Relaxed structures: Zr3CoPtNiAl3

In Zr3CoPtNiAl3, every Co atom was replaced by Cu, Zn or Pd. Each began in the structure of Zr3CoPtNiAl3, and the atoms and the lattice relaxed within its symmetry.

Zr3CoPtNiAl3 (P-6), relaxed in PBEsol:
{"group": "P-6", "cell": {"a": 6.989, "c": 3.421}, "sites": [["Al", "3k", 0.0836, 0.4195, 0.5], ["Co", "1b", 0, 0, 0.5], ["Ni", "1c", "1/3", "2/3", 0], ["Pt", "1f", "2/3", "1/3", 0.5], ["Zr", "3j", 0.3136, 0.2504, 0]]}
